Relaxed structures: In3GaPSb3

Films of In3GaPSb3 with (010) faces were cut to different thicknesses. Each has the bulk's composition, and bare surfaces. Indices refer to the conventional cell of the ordered crystal (Cm). The in-plane lattice was held at the bulk's, and all atoms relaxed.

In3GaPSb3 (Cm), relaxed in r2SCAN:
{"group": "Cm", "cell": {"a": 14.638, "b": 4.445, "c": 7.725, "beta": 100.01}, "sites": [["Ga", "2a", 0.2355, 0, 0.7476], ["In", "2a", 0.0015, 0, 0.975], ["In", "2a", 0.0094, 0.5, 0.5259], ["In", "2a", 0.2551, 0.5, 0.2503], ["P", "2a", 0.0706, 0, 0.6885], ["Sb", "2a", 0.0603, 0.5, 0.1871], ["Sb", "2a", 0.3043, 0.5, 0.9148], ["Sb", "2a", 0.3133, 0, 0.4608]]}

In3GaPSb3 (Cm), relaxed in PBEsol:
{"group": "Cm", "cell": {"a": 14.572, "b": 4.423, "c": 7.685, "beta": 100.04}, "sites": [["Ga", "2a", 0.2353, 0, 0.7478], ["In", "2a", 0.0017, 0, 0.9747], ["In", "2a", 0.0094, 0.5, 0.5262], ["In", "2a", 0.2553, 0.5, 0.25], ["P", "2a", 0.0702, 0, 0.6881], ["Sb", "2a", 0.0604, 0.5, 0.1874], ["Sb", "2a", 0.3046, 0.5, 0.9146], ["Sb", "2a", 0.3133, 0, 0.4612]]}

The (010) surface of In3GaPSb3 (Cm), 4.4 Å film, relaxed in r2SCAN:
16
Lattice="7.7257 0.0025 0 -2.5493 14.4149 0 0 0 15.2119" pbc="T T F"
Sb 3.7 13.405 5.865
Sb -1.329 9.709 6.139
Sb 3.518 2.755 6.198
P 1.113 6.032 6.683
In 3.983 0.115 7.101
In 4.063 10.925 7.142
Ga 1.453 3.86 7.44
In -0.952 7.262 7.502
In 0.323 0.055 7.709
Ga 0.178 11.068 7.772
In 5.337 3.718 8.07
In 2.708 7.322 8.111
P -0.162 13.239 8.529
Sb 2.243 9.962 9.014
Sb -0.054 2.502 9.073
Sb 4.975 6.198 9.347

The (010) surface of In3GaPSb3 (Cm), 4.4 Å film, relaxed in PBEsol:
16
Lattice="7.6852 0.0003 0 -2.54 14.3488 0 0 0 15.2119" pbc="T T F"
Sb 3.678 13.339 5.889
Sb -1.333 9.672 6.134
Sb 3.49 2.727 6.186
P 1.108 6.005 6.644
In 3.962 0.113 7.128
In 4.04 10.874 7.172
Ga 1.444 3.845 7.44
In -0.938 7.234 7.492
In 0.332 0.059 7.72
Ga 0.174 11.02 7.772
In 5.31 3.699 8.039
In 2.692 7.287 8.084
P -0.162 13.179 8.568
Sb 2.22 9.902 9.026
Sb -0.063 2.497 9.078
Sb 4.948 6.165 9.323

The (010) surface of In3GaPSb3 (Cm), 6.6 Å film, relaxed in r2SCAN:
24
Lattice="7.7257 0.0025 0 -2.5493 14.4149 0 0 0 17.4239" pbc="T T F"
Sb 3.61 2.737 6.145
Sb 3.868 13.624 6.138
Sb -0.957 10.05 6.256
P 1.349 6.135 6.427
In 4.161 10.929 6.834
In 3.834 0.036 6.942
In -0.846 7.304 6.891
Ga 1.387 3.882 6.972
Sb -0.17 2.629 8.712
In 4.769 3.344 8.712
Sb 5.022 6.175 8.712
In 2.287 6.947 8.712
Sb 2.356 9.818 8.712
Ga -0.137 10.853 8.712
P -0.182 13.278 8.712
In 5.067 14.174 8.712
In 3.834 0.036 10.482
Ga 1.387 3.882 10.452
In -0.846 7.304 10.533
In 4.161 10.929 10.59
P 1.349 6.135 10.997
Sb -0.957 10.05 11.168
Sb 3.61 2.737 11.279
Sb 3.868 13.624 11.286

The (010) surface of In3GaPSb3 (Cm), 6.6 Å film, relaxed in PBEsol:
24
Lattice="7.6852 0.0003 0 -2.54 14.3488 0 0 0 17.4239" pbc="T T F"
Sb 3.59 2.726 6.146
Sb 3.854 13.569 6.147
Sb -0.944 10.009 6.263
P 1.352 6.109 6.423
In -0.833 7.276 6.919
In 4.145 10.884 6.865
In 3.823 0.043 6.963
Ga 1.372 3.861 6.994
Sb -0.194 2.605 8.712
In 4.71 3.305 8.712
Sb 4.99 6.129 8.712
In 2.26 6.9 8.712
Sb 2.328 9.765 8.712
Ga -0.155 10.804 8.712
P -0.189 13.221 8.712
In 5.031 14.094 8.712
Ga 1.372 3.861 10.43
In 3.823 0.043 10.461
In -0.833 7.276 10.505
In 4.145 10.884 10.559
P 1.352 6.109 11.001
Sb -0.944 10.009 11.161
Sb 3.59 2.726 11.278
Sb 3.854 13.569 11.277

The (010) surface of In3GaPSb3 (Cm), 8.8 Å film, relaxed in r2SCAN:
32
Lattice="7.7257 0.0025 0 -2.5493 14.4149 0 0 0 19.6359" pbc="T T F"
Sb 3.637 2.733 6.086
Sb 3.883 13.604 6.082
Sb -1.018 10.051 6.188
P 1.334 6.151 6.457
In 4.155 10.947 6.946
In -0.834 7.355 7.009
In 3.944 0.1 7.074
Ga 1.492 3.921 7.076
In 4.991 3.441 8.49
In -2.501 14.262 8.511
Ga -0.118 10.91 8.561
In 2.311 6.993 8.672
Sb -0.01 2.691 8.834
Sb 5.048 6.239 8.786
Sb 2.33 9.84 8.771
P -0.098 13.305 8.763
Sb -1.284 9.898 10.802
Sb 3.773 13.447 10.85
Sb 3.605 2.632 10.865
P 1.177 6.098 10.873
In 1.037 14.2 10.964
Ga 1.157 3.702 11.075
In -1.227 7.055 11.125
In 3.717 10.648 11.146
In 0.44 0.148 12.627
In 2.669 7.308 12.562
Ga 0.218 11.128 12.56
In 5.429 3.74 12.689
P 0.06 13.358 13.179
Sb 0.257 2.844 13.448
Sb 2.362 9.94 13.549
Sb 5.157 6.397 13.554

The (010) surface of In3GaPSb3 (Cm), 8.8 Å film, relaxed in PBEsol:
32
Lattice="7.6852 0.0003 0 -2.54 14.3488 0 0 0 19.6359" pbc="T T F"
Sb 3.618 2.715 6.09
Sb 3.862 13.547 6.106
Sb -1.018 10.007 6.195
P 1.333 6.126 6.45
In -0.823 7.328 7.041
In 4.137 10.904 6.994
In 3.934 0.11 7.116
Ga 1.487 3.902 7.1
In 4.959 3.411 8.487
In -2.49 14.194 8.525
Ga -0.131 10.861 8.559
In 2.292 6.955 8.668
Sb 5.016 6.2 8.793
Sb 2.305 9.789 8.789
P -0.102 13.245 8.782
Sb -0.015 2.673 8.852
Sb 3.575 2.615 10.846
Sb -1.285 9.847 10.784
Sb 3.746 13.374 10.843
P 1.168 6.071 10.854
In 1.022 14.129 10.968
Ga 1.139 3.686 11.077
In -1.22 7.019 11.111
In 3.689 10.586 11.149
In 2.664 7.285 12.52
Ga 0.217 11.077 12.536
In 0.447 0.153 12.595
In 5.407 3.729 12.642
P 0.063 13.3 13.186
Sb 0.252 2.833 13.441
Sb 5.132 6.372 13.53
Sb 2.348 9.89 13.545

The (010) surface of In3GaPSb3 (Cm), 11.1 Å film, relaxed in r2SCAN:
40
Lattice="7.7257 0.0025 0 -2.5493 14.4149 0 0 0 21.8478" pbc="T T F"
Sb 3.661 2.742 6.104
Sb 3.892 13.645 6.104
Sb -0.947 10.102 6.245
P 1.408 6.19 6.484
In 4.195 10.975 6.885
Ga 1.509 3.945 7.036
In -0.77 7.385 6.96
In 3.937 0.106 7.08
In 4.964 3.431 8.549
Ga -0.075 10.92 8.649
In 5.198 14.273 8.57
Sb -0.029 2.699 8.742
Sb 5.074 6.24 8.672
In 2.352 7.004 8.738
Sb 2.371 9.844 8.676
P -0.114 13.313 8.767
Sb 3.592 2.646 10.924
Ga 1.145 3.716 10.924
P 1.237 6.107 10.924
In -1.157 7.084 10.924
Sb -1.151 9.948 10.924
In 3.849 10.705 10.924
Sb 3.781 13.516 10.924
In 1.001 14.217 10.924
Sb -0.029 2.699 13.106
In 2.352 7.004 13.11
P -0.114 13.313 13.08
Sb 5.074 6.24 13.175
Sb 2.371 9.844 13.172
Ga -0.075 10.92 13.198
In 4.964 3.431 13.299
In 5.198 14.273 13.278
In 3.937 0.106 14.768
Ga 1.509 3.945 14.812
In -0.77 7.385 14.887
In 4.195 10.975 14.962
P 1.408 6.19 15.364
Sb -0.947 10.102 15.603
Sb 3.661 2.742 15.744
Sb 3.892 13.645 15.744

The (010) surface of In3GaPSb3 (Cm), 11.1 Å film, relaxed in PBEsol:
40
Lattice="7.6852 0.0003 0 -2.54 14.3488 0 0 0 21.8478" pbc="T T F"
Sb 3.648 2.728 6.119
Sb 3.869 13.587 6.129
Sb -0.942 10.061 6.265
P 1.415 6.17 6.492
In 4.175 10.929 6.932
In -0.752 7.36 7.003
In 3.924 0.115 7.122
Ga 1.506 3.929 7.063
In 4.93 3.402 8.56
In 5.163 14.199 8.585
Sb 5.045 6.201 8.683
Sb 2.345 9.792 8.69
Ga -0.089 10.87 8.663
Sb -0.035 2.679 8.754
In 2.334 6.965 8.752
P -0.123 13.254 8.783
Sb 3.568 2.633 10.924
Ga 1.13 3.697 10.924
P 1.227 6.078 10.924
In -1.153 7.048 10.924
Sb -1.15 9.897 10.924
In 3.823 10.651 10.924
Sb 3.752 13.451 10.924
In 0.987 14.154 10.924
Sb -0.035 2.679 13.094
In 2.334 6.965 13.096
P -0.123 13.254 13.065
Sb 5.045 6.201 13.165
Sb 2.345 9.792 13.157
Ga -0.089 10.87 13.185
In 4.93 3.402 13.288
In 5.163 14.199 13.263
In 3.924 0.115 14.726
Ga 1.506 3.929 14.784
In -0.752 7.36 14.844
In 4.175 10.929 14.916
P 1.415 6.17 15.356
Sb -0.942 10.061 15.583
Sb 3.648 2.728 15.729
Sb 3.869 13.587 15.719
